B2Cl3I3 (Pm)

The starting structure is a calculated one from the Open Quantum Materials Database.

Method
VASP relaxed the cell in HSE06+D3, with PBE PAW potentials (B, Cl, I_GW), a 520 eV cutoff, Gaussian smearing of 0.02 eV, 25% exact exchange screened at 0.2 1/Å, and energies, forces and stresses corrected to twice the k-points along each axis by r2SCAN's change. That geometry also served for G0W0@HSE06 (VASP). A copy was also relaxed with r2SCAN+D3(BJ) (our DFT code).

Computing times, on virtual CPUs of a shared AMD EPYC server
Method | k-points | One run
HSE06+D3 (VASP) | 2×2×2 | not given
r2SCAN+D3(BJ) (our DFT code) | 5×4×4 | 90 s on 1 CPU
SCAN (GPAW) | 5×4×4 | not given
MGGAC (VASP) | 5×4×4 | not given
r2SCANh (our DFT code) | 3×2×3 | 87 s on 1 CPU
G0W0@HSE06 (VASP) | 2×2×2 | not given
evGW0@r2SCAN (VASP) | 2×2×2 | not given
G0W0+BSE (VASP) | 5×4×5 | not given
One run is the wall time to compute the 8-atom cell from scratch, at fixed geometry with those k-points, plus any analysis of its bands, orbitals and charges, which differs between methods. Semilocal runs correct the energies, forces and stresses of HSE06+D3 (VASP) for a coarse k-mesh, and a single run's time leaves them out. The time of a method with +BSE in its name includes its semilocal bands and screening, but not the run whose gap it borrows.

The G0W0@HSE06 gap is rough, as its basis and k-mesh aren't fully converged. Spin-orbit coupling is left out of the properties listed below, though the crystal holds I. The formation energy's elemental references include the I2 molecule. HSE06+D3 (VASP): In tests on layered crystals, this functional mostly had a layer's own lattice within 1%, but put the layers 2 to 3% too far apart. The HSE06+D3 k-mesh is coarse, which can put its gap about 0.1 eV off.

Structure
The crystal is monoclinic (Pm). Its primitive cell in fractional coordinates:
a, b, c = 6.685, 7.432, 6.943 Å; α, β, γ = 90°, 118.06°, 90°
B 0.9995 0 0.0245
B 0.6971 0.5 0.3232
Cl 0.7394 0 0.0206
Cl 0.9672 0.5 0.3476
Cl 0.6613 0.5 0.5543
I 0.3022 0 0.3248
I 0.0188 0 0.7291
I 0.4112 0.5 0.0094

Stability
At 0 K, HSE06+D3 finds no imaginary vibration at the zone centre.

Properties
Band gap (eV): HSE06+D3 gives 4.12, G0W0@HSE06 gives 6.09, r2SCAN+D3(BJ) gives 3.28
Formation energy (eV/atom): r2SCAN+D3(BJ) gives −0.740
Volume per atom (Å³): HSE06+D3 gives 38.05, r2SCAN+D3(BJ) gives 34.15
Harmonic-mean electron mass (m_e): r2SCAN+D3(BJ) gives 2.911

In HSE06+D3 the gap is indirect; the conduction edge is mainly B p. The self-consistent evGW0@r2SCAN in the program VASP gives a band gap of 6.16 eV. Local-orbital LDA in the program CP2K disagrees on the volume per atom, giving 30.24 Å³. Excitons were added by the Bethe-Salpeter equation (G0W0+BSE, in VASP), on r2SCAN bands moved rigidly to the gap of G0W0@HSE06. In tests, such excitons' binding energies lay 10 to 90% above those of published calculations. The ions are held still. In a polar crystal their screening weakens the real binding, at times severalfold if it is well under 1 eV. The equation's k-mesh and limited bands can put its refractive index 5% off, or 10% near the absorption edge. Too narrow a borrowed gap puts the excitons too low by as much, and an index too high. In G0W0+BSE, the lowest direct exciton's binding energy is 2.60 eV, the lowest bright exciton's energy is 4.70 eV and the mean refractive index at 589 nm is 1.68. The binding energy counts from the smallest direct gap, and that exciton is dark or weak.